Al3Ti3C4 (P3m1)

Al3Ti3C4 was derived from Hf3Ti3C4 (P3m1; itself made from Ti3C2 by substitution) by replacing Hf by Al.

Method
The geometry is from PBEsol (GPAW, 550 eV cutoff) under symmetry constraints. Values from the machine-learned potential MACE-MPA-0 follow a separate relaxation.

Computing times, on virtual CPUs of a shared server
Method | k-points | One run
PBEsol (GPAW) | 11×11×2 | 56 s on 6 CPUs
r2SCAN (VASP) | 11×11×2 | not given
MACE-MPA-0 | n/a | under 1 s on 1 CPU
One run is the wall time to compute the 10-atom cell from scratch, at fixed geometry with those k-points, plus any analysis of its bands, orbitals and charges, which differs between methods.

A machine-learned potential finds that this structure, once disturbed, distorts and gains at least 164 meV per atom. The density of states is a broadened average over interpolated bands, and can be 20% or more from the value at the Fermi level itself. The formation energy's elemental references include diamond-cubic C.

Structure
data_Al3Ti3C4
_symmetry_space_group_name_H-M 'P3m1'
_symmetry_Int_Tables_number 156
_cell_length_a 3.094
_cell_length_b 3.094
_cell_length_c 14.658
_cell_angle_alpha 90
_cell_angle_beta 90
_cell_angle_gamma 120
loop_
_atom_site_label
_atom_site_fract_x
_atom_site_fract_y
_atom_site_fract_z
C1 0.6667 0.3333 0.9188
C2 0.3333 0.6667 0.4118
C3 0.6667 0.3333 0.5866
C4 0.3333 0.6667 0.0901
Ti1 0.6667 0.3333 0.1508
Ti2 0.3333 0.6667 0.6558
Ti3 0 0 0.495
Al1 0.3333 0.6667 0.8522
Al2 0.6667 0.3333 0.3429
Al3 0 0 0.996

Stability
At 0 K, MACE-MPA-0 finds it unstable, with imaginary vibration at the zone centre (down to 42i cm⁻¹).

Properties
Property | PBEsol | MACE-MPA-0
Formation energy (eV/atom) | −0.227 | −0.289
Volume per atom (Å³) | 12.15 | 12.48
Density of states at E_F (states/eV per atom) | 0.52 | n/a

It has no band gap in PBEsol, and the states at the Fermi level are mainly Ti d.